Relaxed structures: RuPtCu2Al8

Biaxial strain was applied to RuPtCu2Al8 in the (001) plane. Positive strain is tensile. Indices refer to the conventional cell of the ordered crystal (C222). On the tetragonal axes of the simpler crystal in which Ru and Pt aren't told apart, (001) is of the type {110}. The atoms and the rest of the lattice relaxed, so that the only stress is the imposed one.

RuPtCu2Al8 (C222), relaxed in r2SCAN (VASP):
{"group": "C222", "cell": {"a": 5.004, "b": 8.493, "c": 8.524}, "sites": [["Al", "4k", 0.25, 0.25, 0.5901], ["Al", "4k", 0.25, 0.25, 0.9167], ["Al", "8l", 0.2405, 0.4126, 0.2462], ["Cu", "2a", 0, 0, 0], ["Cu", "2c", 0, 0.5, 0.5], ["Pt", "2d", 0, 0, 0.5], ["Ru", "2b", 0, 0.5, 0]]}

RuPtCu2Al8 (C222), relaxed in LDA (SIESTA):
{"group": "C222", "cell": {"a": 4.958, "b": 8.473, "c": 8.478}, "sites": [["Al", "4k", 0.25, 0.25, 0.5929], ["Al", "4k", 0.25, 0.25, 0.9153], ["Al", "8l", 0.2397, 0.4104, 0.2463], ["Cu", "2a", 0, 0, 0], ["Cu", "2c", 0, 0.5, 0.5], ["Pt", "2d", 0, 0, 0.5], ["Ru", "2b", 0, 0.5, 0]]}

RuPtCu2Al8 (C222), -0.75% biaxial strain in the (001) plane, relaxed in r2SCAN (VASP):
{"group": "C222", "cell": {"a": 4.967, "b": 8.43, "c": 8.586}, "sites": [["Al", "4k", 0.25, 0.25, 0.5923], ["Al", "4k", 0.25, 0.25, 0.9144], ["Al", "8l", 0.2407, 0.4129, 0.2462], ["Cu", "2a", 0, 0, 0], ["Cu", "2c", 0, 0.5, 0.5], ["Pt", "2d", 0, 0, 0.5], ["Ru", "2b", 0, 0.5, 0]]}

RuPtCu2Al8 (C222), -0.75% biaxial strain in the (001) plane, relaxed in PBEsol (VASP):
{"group": "C222", "cell": {"a": 4.967, "b": 8.432, "c": 8.588}, "sites": [["Al", "4k", 0.25, 0.25, 0.5927], ["Al", "4k", 0.25, 0.25, 0.9138], ["Al", "8l", 0.2405, 0.4121, 0.2462], ["Cu", "2a", 0, 0, 0], ["Cu", "2c", 0, 0.5, 0.5], ["Pt", "2d", 0, 0, 0.5], ["Ru", "2b", 0, 0.5, 0]]}

RuPtCu2Al8 (C222), -0.75% biaxial strain in the (001) plane, relaxed in LDA (SIESTA):
{"group": "C222", "cell": {"a": 4.923, "b": 8.408, "c": 8.532}, "sites": [["Al", "4k", 0.25, 0.25, 0.5945], ["Al", "4k", 0.25, 0.25, 0.9136], ["Al", "8l", 0.2399, 0.4107, 0.2462], ["Cu", "2a", 0, 0, 0], ["Cu", "2c", 0, 0.5, 0.5], ["Pt", "2d", 0, 0, 0.5], ["Ru", "2b", 0, 0.5, 0]]}

RuPtCu2Al8 (C222), -1.5% biaxial strain in the (001) plane, relaxed in r2SCAN (VASP):
{"group": "C222", "cell": {"a": 4.929, "b": 8.366, "c": 8.645}, "sites": [["Al", "4k", 0.25, 0.25, 0.5944], ["Al", "4k", 0.25, 0.25, 0.9122], ["Al", "8l", 0.2409, 0.4132, 0.2461], ["Cu", "2a", 0, 0, 0], ["Cu", "2c", 0, 0.5, 0.5], ["Pt", "2d", 0, 0, 0.5], ["Ru", "2b", 0, 0.5, 0]]}

RuPtCu2Al8 (C222), -1.5% biaxial strain in the (001) plane, relaxed in PBEsol (VASP):
{"group": "C222", "cell": {"a": 4.93, "b": 8.369, "c": 8.641}, "sites": [["Al", "4k", 0.25, 0.25, 0.5944], ["Al", "4k", 0.25, 0.25, 0.9121], ["Al", "8l", 0.2408, 0.4123, 0.2461], ["Cu", "2a", 0, 0, 0], ["Cu", "2c", 0, 0.5, 0.5], ["Pt", "2d", 0, 0, 0.5], ["Ru", "2b", 0, 0.5, 0]]}

RuPtCu2Al8 (C222), -1.5% biaxial strain in the (001) plane, relaxed in LDA (SIESTA):
{"group": "C222", "cell": {"a": 4.886, "b": 8.344, "c": 8.584}, "sites": [["Al", "4k", 0.25, 0.25, 0.5961], ["Al", "4k", 0.25, 0.25, 0.9119], ["Al", "8l", 0.2402, 0.411, 0.2461], ["Cu", "2a", 0, 0, 0], ["Cu", "2c", 0, 0.5, 0.5], ["Pt", "2d", 0, 0, 0.5], ["Ru", "2b", 0, 0.5, 0]]}

RuPtCu2Al8 (C222), -2.25% biaxial strain in the (001) plane, relaxed in r2SCAN (VASP):
{"group": "C222", "cell": {"a": 4.892, "b": 8.302, "c": 8.702}, "sites": [["Al", "4k", 0.25, 0.25, 0.5965], ["Al", "4k", 0.25, 0.25, 0.9104], ["Al", "8l", 0.2412, 0.4134, 0.2459], ["Cu", "2a", 0, 0, 0], ["Cu", "2c", 0, 0.5, 0.5], ["Pt", "2d", 0, 0, 0.5], ["Ru", "2b", 0, 0.5, 0]]}

RuPtCu2Al8 (C222), -2.25% biaxial strain in the (001) plane, relaxed in PBEsol (VASP):
{"group": "C222", "cell": {"a": 4.892, "b": 8.305, "c": 8.693}, "sites": [["Al", "4k", 0.25, 0.25, 0.5961], ["Al", "4k", 0.25, 0.25, 0.9106], ["Al", "8l", 0.241, 0.4125, 0.2459], ["Cu", "2a", 0, 0, 0], ["Cu", "2c", 0, 0.5, 0.5], ["Pt", "2d", 0, 0, 0.5], ["Ru", "2b", 0, 0.5, 0]]}

RuPtCu2Al8 (C222), -2.25% biaxial strain in the (001) plane, relaxed in LDA (SIESTA):
{"group": "C222", "cell": {"a": 4.849, "b": 8.281, "c": 8.636}, "sites": [["Al", "4k", 0.25, 0.25, 0.5977], ["Al", "4k", 0.25, 0.25, 0.9104], ["Al", "8l", 0.2405, 0.4113, 0.246], ["Cu", "2a", 0, 0, 0], ["Cu", "2c", 0, 0.5, 0.5], ["Pt", "2d", 0, 0, 0.5], ["Ru", "2b", 0, 0.5, 0]]}

RuPtCu2Al8 (C222), -2.25% biaxial strain in the (001) plane, other dimensions held, relaxed in r2SCAN (VASP):
{"group": "C222", "cell": {"a": 4.892, "b": 8.302, "c": 8.524}, "sites": [["Al", "4k", 0.25, 0.25, 0.5948], ["Al", "4k", 0.25, 0.25, 0.9121], ["Al", "8l", 0.2414, 0.4121, 0.2463], ["Cu", "2a", 0, 0, 0], ["Cu", "2c", 0, 0.5, 0.5], ["Pt", "2d", 0, 0, 0.5], ["Ru", "2b", 0, 0.5, 0]]}

RuPtCu2Al8 (C222), -2.25% biaxial strain in the (001) plane, other dimensions held, relaxed in PBEsol (VASP):
{"group": "C222", "cell": {"a": 4.892, "b": 8.305, "c": 8.53}, "sites": [["Al", "4k", 0.25, 0.25, 0.595], ["Al", "4k", 0.25, 0.25, 0.9118], ["Al", "8l", 0.2412, 0.4115, 0.2463], ["Cu", "2a", 0, 0, 0], ["Cu", "2c", 0, 0.5, 0.5], ["Pt", "2d", 0, 0, 0.5], ["Ru", "2b", 0, 0.5, 0]]}

RuPtCu2Al8 (C222), -2.25% biaxial strain in the (001) plane, other dimensions held, relaxed in LDA (SIESTA):
{"group": "C222", "cell": {"a": 4.849, "b": 8.281, "c": 8.478}, "sites": [["Al", "4k", 0.25, 0.25, 0.5966], ["Al", "4k", 0.25, 0.25, 0.9115], ["Al", "8l", 0.2407, 0.4102, 0.2463], ["Cu", "2a", 0, 0, 0], ["Cu", "2c", 0, 0.5, 0.5], ["Pt", "2d", 0, 0, 0.5], ["Ru", "2b", 0, 0.5, 0]]}
